Crystal record: TiMo5RuIr (Pmm2)

TiMo5RuIr was modelled from WMo5RuIr (Pmm2; itself made from Mo6RuIr by substitution) by replacing W by Ti.

How was it computed?
Our DFT code relaxed the cell in r2SCAN, with our DFT code's soft PAW datasets, plane waves to 500 eV, Gaussian smearing of 0.1 eV. That geometry also served for the hybrid HSE06 (our DFT code). A copy was also relaxed with PBEsol (our DFT code).

Computing times, on virtual CPUs of a shared AMD EPYC server
Method | k-points | One run
r2SCAN (our DFT code) | 8×8×8 | 2.4 min on 1 CPU
r2SCAN (GPAW) | 8×8×8 | not given
PBEsol (our DFT code) | 8×8×8 | 81 s on 1 CPU
r2SCAN-L (VASP) | 8×8×8 | not given
HSE06 (our DFT code) | 7×7×7 | 52 s on 8 CPUs
HISS (our DFT code) | 7×7×7 | 64 s on 8 CPUs
One run is the wall time to compute the 8-atom cell from scratch, at fixed geometry with those k-points, plus any analysis of its bands, orbitals and charges, which differs between methods.

HSE06 tends to make a metal's bands too wide and its moments too large, so a GGA is often nearer to measurement. The density of states is a broadened average over interpolated bands, and can be 20% or more from the value at the Fermi level itself. A review of the runs doubts the density of states from PBEsol (our DFT code), r2SCAN (our DFT code) and r2SCAN-L (VASP), as the average over energy may be far from the value at the Fermi level itself, and can even change the other way.

Where are the atoms?
The crystal is orthorhombic (Pmm2). Its primitive cell in JSON:
{"lattice_angstrom": [[4.9761, 0.0, 0.0], [0.0, 4.9799, 0.0], [0.0, 0.0, 4.9276]], "species": ["Mo", "Mo", "Mo", "Mo", "Mo", "Ru", "Ti", "Ir"], "fractional": [[0.5, 0.25, 0.003], [0.7527, 0.0, 0.4987], [0.0, 0.5, 0.2485], [0.5, 0.75, 0.003], [0.2473, 0.0, 0.4987], [0.0, 0.0, 0.9864], [0.0, 0.5, 0.7499], [0.5, 0.5, 0.5119]]}

What does the calculation predict?
Property | r2SCAN | HSE06 | PBEsol
Formation energy (eV/atom) | −0.164 | n/a | −0.159
Volume per atom (Å³) | 15.26 | n/a | 14.99
Bulk modulus (GPa) | n/a | n/a | 280
Density of states at E_F (states/eV per atom) | 0.93 | 0.71 | 0.98
Shear modulus (GPa) | n/a | n/a | 117

It has no band gap in r2SCAN, and the states at the Fermi level are mainly Mo d. It has none in HSE06 or HISS either. The machine-learned potential MACE-MPA-0 disagrees on the shear modulus, giving 66 GPa.

What is known of its stability?
At 0 K, PBEsol finds an imaginary vibration in a supercell of 144 atoms, which may only come from too few k-points.